Relaxed structures: Pt2Sn3

The amount of Ni in Pt2Sn3 was varied, by putting it in place of one Sn atom (10-fold site) in cells of 30 and 10 atoms. In each cell the atoms and the lattice relaxed.

Pt2Sn3 (P63/mmc), relaxed in PBEsol:
{"group": "P6_3/mmc", "cell": {"a": 4.355, "c": 13.003}, "sites": [["Pt", "4f", "1/3", "2/3", 0.1437], ["Sn", "2b", 0, 0, 0.25], ["Sn", "4f", "1/3", "2/3", 0.5712]]}

Ni substituting for Sn (10-fold site) in Pt2Sn3 (P63/mmc), 5.56% Ni, relaxed in PBEsol:
{"group": "P31m", "cell": {"a": 7.427, "c": 13.134}, "sites": [["Ni", "1a", 0, 0, 0.4536], ["Pt", "1a", 0, 0, 0.6593], ["Pt", "1a", 0, 0, 0.8636], ["Pt", "2b", "1/3", "2/3", 0.6361], ["Pt", "2b", "1/3", "2/3", 0.8513], ["Pt", "3c", 0, 0.6595, 0.145], ["Pt", "3c", 0, 0.683, 0.3558], ["Sn", "1a", 0, 0, 0.0754], ["Sn", "2b", "1/3", "2/3", 0.0697], ["Sn", "2b", "1/3", "2/3", 0.426], ["Sn", "3c", 0, 0.3312, 0.2568], ["Sn", "3c", 0, 0.3408, 0.7458], ["Sn", "3c", 0, 0.6653, 0.9298], ["Sn", "3c", 0, 0.6895, 0.5608]]}

Ni substituting for Sn (10-fold site) in Pt2Sn3 (P63/mmc), 5.56% Ni, relaxed in r2SCAN:
{"group": "P31m", "cell": {"a": 7.454, "c": 13.203}, "sites": [["Ni", "1a", 0, 0, 0.4538], ["Pt", "1a", 0, 0, 0.6588], ["Pt", "1a", 0, 0, 0.8637], ["Pt", "2b", "1/3", "2/3", 0.6358], ["Pt", "2b", "1/3", "2/3", 0.852], ["Pt", "3c", 0, 0.6599, 0.1442], ["Pt", "3c", 0, 0.6801, 0.3558], ["Sn", "1a", 0, 0, 0.0747], ["Sn", "2b", "1/3", "2/3", 0.0698], ["Sn", "2b", "1/3", "2/3", 0.4268], ["Sn", "3c", 0, 0.3301, 0.2571], ["Sn", "3c", 0, 0.3409, 0.7459], ["Sn", "3c", 0, 0.6654, 0.9299], ["Sn", "3c", 0, 0.6896, 0.5603]]}

Ni substituting for Sn (10-fold site) in Pt2Sn3 (P63/mmc), 5.56% Ni, relaxed in HSE06:
{"group": "P31m", "cell": {"a": 7.423, "c": 13.218}, "sites": [["Ni", "1a", 0, 0, 0.4567], ["Pt", "1a", 0, 0, 0.6617], ["Pt", "1a", 0, 0, 0.865], ["Pt", "2b", "1/3", "2/3", 0.6358], ["Pt", "2b", "1/3", "2/3", 0.8517], ["Pt", "3c", 0, 0.6598, 0.144], ["Pt", "3c", 0, 0.6769, 0.3547], ["Sn", "1a", 0, 0, 0.0742], ["Sn", "2b", "1/3", "2/3", 0.0696], ["Sn", "2b", "1/3", "2/3", 0.4276], ["Sn", "3c", 0, 0.3293, 0.2569], ["Sn", "3c", 0, 0.3415, 0.7461], ["Sn", "3c", 0, 0.665, 0.9303], ["Sn", "3c", 0, 0.6927, 0.5591]]}

Ni substituting for Sn (10-fold site) in Pt2Sn3 (P63/mmc), 5.56% Ni, relaxed in HSE12s:
{"group": "P31m", "cell": {"a": 7.408, "c": 13.206}, "sites": [["Ni", "1a", 0, 0, 0.5432], ["Pt", "1a", 0, 0, 0.1348], ["Pt", "1a", 0, 0, 0.3381], ["Pt", "2b", "1/3", "2/3", 0.1481], ["Pt", "2b", "1/3", "2/3", 0.3642], ["Pt", "3c", 0, 0.3252, 0.6455], ["Pt", "3c", 0, 0.3397, 0.8561], ["Sn", "1a", 0, 0, 0.9263], ["Sn", "2b", "1/3", "2/3", 0.5718], ["Sn", "2b", "1/3", "2/3", 0.9303], ["Sn", "3c", 0, 0.3065, 0.4413], ["Sn", "3c", 0, 0.3352, 0.0696], ["Sn", "3c", 0, 0.6584, 0.254], ["Sn", "3c", 0, 0.6716, 0.7431]]}

Ni substituting for Sn (10-fold site) in Pt2Sn3 (P63/mmc), 16.7% Ni, spin-polarized, relaxed in PBEsol:
10
Lattice="4.199 0 0 -2.0995 3.6365 0 0 0 13.2397" pbc="T T T"
Sn 2.1 1.212 0.915
Pt 0 2.424 1.965
Sn 0 0 3.419
Pt 0 2.424 4.758
Sn 2.1 1.212 5.982
Ni 0 2.424 7.392
Pt 2.1 1.212 8.551
Sn 0 0 9.65
Pt 2.1 1.212 11.298
Sn 0 2.424 12.267

Ni substituting for Sn (10-fold site) in Pt2Sn3 (P63/mmc), 16.7% Ni, spin-polarized, relaxed in r2SCAN:
10
Lattice="4.2282 0 0 -2.1141 3.6617 0 0 0 13.2499" pbc="T T T"
Sn 2.114 1.221 0.91
Pt 0 2.441 1.954
Sn 0 0 3.402
Pt 0 2.441 4.772
Sn 2.114 1.221 5.958
Ni 0 2.441 7.445
Pt 2.114 1.221 8.539
Sn 0 0 9.685
Pt 2.114 1.221 11.303
Sn 0 2.441 12.283

Ni substituting for Sn (10-fold site) in Pt2Sn3 (P63/mmc), 16.7% Ni, spin-polarized, relaxed in HSE06:
10
Lattice="4.2068 0 0 -2.1034 3.6432 0 0 0 13.3597" pbc="T T T"
Sn 2.103 1.214 0.907
Pt 0 2.429 1.952
Sn 0 0 3.423
Pt 0 2.429 4.761
Sn 2.103 1.214 6.03
Ni 0 2.429 7.476
Pt 2.103 1.214 8.643
Sn 0 0 9.808
Pt 2.103 1.214 11.405
Sn 0 2.429 12.394

Ni substituting for Sn (10-fold site) in Pt2Sn3 (P63/mmc), 16.7% Ni, spin-polarized, relaxed in HSE12s:
10
Lattice="4.2006 0 0 -2.1003 3.6378 0 0 0 13.3628" pbc="T T T"
Sn 2.1 1.213 0.904
Pt 0 2.425 1.944
Sn 0 0 3.423
Pt 0 2.425 4.75
Sn 2.1 1.213 6.032
Ni 0 2.425 7.476
Pt 2.1 1.213 8.653
Sn 0 0 9.82
Pt 2.1 1.213 11.413
Sn 0 2.425 12.4
